Relaxed structures: IrO2

Biaxial strain was applied to a sheet of IrO2 in its plane. Positive strain is tensile. Only the atoms relaxed in the strained cells.

A sheet of IrO2, relaxed in r2SCAN+SOC (VASP):
3
Lattice="3.1323 0 0 -1.5661 2.7126 0 0 0 14.9004" pbc="T T F"
O 0 1.808 6.541
Ir 0 0 7.45
O 1.566 0.904 8.359

A sheet of IrO2, relaxed in vdW-DF (SIESTA):
3
Lattice="3.1797 0 0 -1.5898 2.7537 0 0 0 14.9004" pbc="T T F"
O 0 1.836 6.532
Ir 0 0 7.45
O 1.59 0.918 8.368

A sheet of IrO2, +0.5% biaxial strain in its plane, relaxed in r2SCAN (VASP):
3
Lattice="3.1438 0 0 -1.5719 2.7226 0 0 0 14.9004" pbc="T T F"
O 0 1.815 6.556
Ir 0 0 7.45
O 1.572 0.908 8.345

A sheet of IrO2, +0.5% biaxial strain in its plane, relaxed in PBEsol (GPAW):
3
Lattice="3.1236 0 0 -1.5618 2.7051 0 0 0 14.9004" pbc="T T F"
O 0 1.803 6.571
Ir 0 0 7.45
O 1.562 0.902 8.33

A sheet of IrO2, +0.5% biaxial strain in its plane, relaxed in r2SCAN+SOC (VASP):
3
Lattice="3.1478 0 0 -1.5739 2.7261 0 0 0 14.9004" pbc="T T F"
O 0 1.817 6.551
Ir 0 0 7.45
O 1.574 0.909 8.35

A sheet of IrO2, +0.5% biaxial strain in its plane, relaxed in vdW-DF (SIESTA):
3
Lattice="3.1958 0 0 -1.5979 2.7677 0 0 0 14.9004" pbc="T T F"
O 0 1.845 6.542
Ir 0 0 7.45
O 1.598 0.923 8.359

A sheet of IrO2, +1% biaxial strain in its plane, relaxed in r2SCAN (VASP):
3
Lattice="3.1594 0 0 -1.5797 2.7361 0 0 0 14.9004" pbc="T T F"
O 0 1.824 6.565
Ir 0 0 7.45
O 1.58 0.912 8.335

A sheet of IrO2, +1% biaxial strain in its plane, relaxed in PBEsol (GPAW):
3
Lattice="3.1391 0 0 -1.5696 2.7186 0 0 0 14.9004" pbc="T T F"
O 0 1.812 6.581
Ir 0 0 7.45
O 1.57 0.906 8.32

A sheet of IrO2, +1% biaxial strain in its plane, relaxed in r2SCAN+SOC (VASP):
3
Lattice="3.1635 0 0 -1.5817 2.7396 0 0 0 14.9004" pbc="T T F"
O 0 1.826 6.56
Ir 0 0 7.45
O 1.582 0.913 8.34

A sheet of IrO2, +1% biaxial strain in its plane, relaxed in vdW-DF (SIESTA):
3
Lattice="3.2117 0 0 -1.6059 2.7814 0 0 0 14.9004" pbc="T T F"
O 0 1.854 6.551
Ir 0 0 7.45
O 1.606 0.927 8.349

A sheet of IrO2, +2% biaxial strain in its plane, relaxed in r2SCAN (VASP):
3
Lattice="3.1907 0 0 -1.5953 2.7632 0 0 0 14.9004" pbc="T T F"
O 0 1.842 6.586
Ir 0 0 7.45
O 1.595 0.921 8.315

A sheet of IrO2, +2% biaxial strain in its plane, relaxed in PBEsol (GPAW):
3
Lattice="3.1702 0 0 -1.5851 2.7455 0 0 0 14.9004" pbc="T T F"
O 0 1.83 6.601
Ir 0 0 7.45
O 1.585 0.915 8.299

A sheet of IrO2, +2% biaxial strain in its plane, relaxed in LDA (VASP):
3
Lattice="3.1727 0 0 -1.5863 2.7476 0 0 0 14.9004" pbc="T T F"
O 0 1.832 6.613
Ir 0 0 7.45
O 1.586 0.916 8.287

A sheet of IrO2, +2% biaxial strain in its plane, relaxed in r2SCAN+SOC (VASP):
3
Lattice="3.1948 0 0 -1.5974 2.7668 0 0 0 14.9004" pbc="T T F"
O 0 1.845 6.579
Ir 0 0 7.45
O 1.597 0.922 8.321

A sheet of IrO2, +2% biaxial strain in its plane, relaxed in vdW-DF (SIESTA):
3
Lattice="3.2435 0 0 -1.6218 2.809 0 0 0 14.9004" pbc="T T F"
O 0 1.873 6.569
Ir 0 0 7.45
O 1.622 0.936 8.331
